Crystal record: Hf2TaAg (Ama2)

This crystal was built from Ta3Pd (Pm-3n) by replacing Pd by Ag, then replacing 66.7% of the Ta by Hf in an ordered pattern.

We optimised the atoms and lattice with plane-wave r2SCAN in our DFT code, keeping the symmetry. We then ran the hybrid HSE06 (our DFT code) on the result. For comparison we relaxed it with PBEsol (our DFT code) and the machine-learned potential PET-OMAD-S.

Computing times, on virtual CPUs of a shared AMD EPYC server
Method | k-points | One run
r2SCAN (our DFT code) | 8×8×8 | 3.5 min on 1 CPU
r2SCAN (VASP) | 8×8×8 | not given
PBEsol (our DFT code) | 8×8×8 | 2.2 min on 1 CPU
r2SCAN+SOC (our DFT code) | 8×8×8 | 2.9 min on 4 CPUs
HSE06 (our DFT code) | 7×7×7 | 2 min on 12 CPUs
PET-OMAD-S | n/a | under 1 s on 1 CPU
One run is the wall time to compute the 8-atom cell from scratch, at fixed geometry with those k-points, plus any analysis of its bands, orbitals and charges, which differs between methods.

HSE06 tends to make a metal's bands too wide and its moments too large, so a GGA is often nearer to measurement. The density of states is a broadened average over interpolated bands, and can be 20% or more from the value at the Fermi level itself.

data_Hf2TaAg
_symmetry_space_group_name_H-M 'Ama2'
_symmetry_Int_Tables_number 40
_cell_length_a 5.386
_cell_length_b 7.611
_cell_length_c 7.569
_cell_angle_alpha 90
_cell_angle_beta 90
_cell_angle_gamma 90
loop_
_atom_site_label
_atom_site_fract_x
_atom_site_fract_y
_atom_site_fract_z
Ag1 0.75 0.2454 0.2499
Hf1 0 0 0.507
Hf2 0.25 0.127 0.1219
Ta1 0.25 0.3811 0.3712

Property | Method and value
Formation energy (eV/atom) | r2SCAN gives 0.123, PBEsol gives 0.065, PET-OMAD-S gives 0.128
Volume per atom (Å³) | r2SCAN gives 19.39, PBEsol gives 18.91, PET-OMAD-S gives 19.05
Bulk modulus (GPa) | PET-OMAD-S gives 131
Density of states within 0.4 eV of E_F (states/eV per atom) | r2SCAN gives 0.73, HSE06 gives 0.59, PBEsol gives 0.76

It has no band gap in r2SCAN, and the states at the Fermi level are mainly Hf d and Ta d. It has none in HSE06 either.

At 0 K, PET-OMAD-S finds no imaginary vibration in a supercell of 64 atoms. In r2SCAN it is unstable against its elements.